Relaxed structures: MgTiTa2O8

In MgTiTa2O8, one Ta atom in 4 (6-fold site) was replaced by Nb or Ru. All runs used one cell of 24 atoms, in which the atoms and the lattice relaxed.

Nb substituting for Ta (6-fold site) in MgTiTa2O8 (P2), 1 in 4, relaxed in PBEsol:
24
Lattice="-4.5869 0 -5.0564 4.7151 0 -4.9489 4.651 -5.6318 0.0538" pbc="T T T"
O 1.221 -0.689 -9.142
O 3.777 -5.035 -8.344
Mg 2.42 -3.766 -7.474
Ta 0.096 -0.971 -7.504
O 5.718 -5.035 -6.556
O 1.344 -2.12 -6.608
O -1.029 -0.689 -5.866
O 3.626 -0.685 -5.81
O 3.476 -3.432 -5.735
Ta 0.062 -4.6 -5.012
Ti -2.261 -1.896 -5.03
Ti 2.39 -1.905 -4.976
Ta 4.717 -4.6 -4.94
O 1.304 -3.432 -4.216
O 5.959 -3.428 -4.161
O 1.153 -0.685 -4.142
O -1.21 -2.118 -3.399
O 3.709 -5.037 -3.341
O 3.436 -2.12 -3.343
Mg 2.359 -3.766 -2.478
Nb 0.032 -0.991 -2.501
O 5.657 -5.037 -1.554
O 1.274 -2.118 -1.603
O 3.407 -3.428 -0.734

Ru substituting for Ta (6-fold site) in MgTiTa2O8 (P2), 1 in 4, spin-polarized, relaxed in PBEsol:
24
Lattice="-4.5346 0 -5.0299 4.7007 0 -4.9588 4.6177 -5.6256 0.0356" pbc="T T T"
O 1.238 -0.686 -9.129
O 3.768 -5.037 -8.357
Mg 2.467 -3.742 -7.466
Ta 0.125 -0.981 -7.492
O 5.717 -5.037 -6.554
O 1.366 -2.136 -6.614
O -0.989 -0.686 -5.854
O 3.635 -0.708 -5.834
O 3.47 -3.441 -5.716
Ta 0.073 -4.607 -5.003
Ti -2.226 -1.902 -5.012
Ti 2.392 -1.896 -4.977
Ta 4.711 -4.607 -4.95
O 1.313 -3.441 -4.237
O 5.95 -3.431 -4.16
O 1.149 -0.708 -4.119
O -1.138 -2.086 -3.385
O 3.673 -5.047 -3.347
O 3.418 -2.136 -3.339
Mg 2.316 -3.742 -2.487
Ru 0.042 -0.885 -2.497
O 5.646 -5.047 -1.576
O 1.221 -2.086 -1.61
O 3.368 -3.431 -0.763
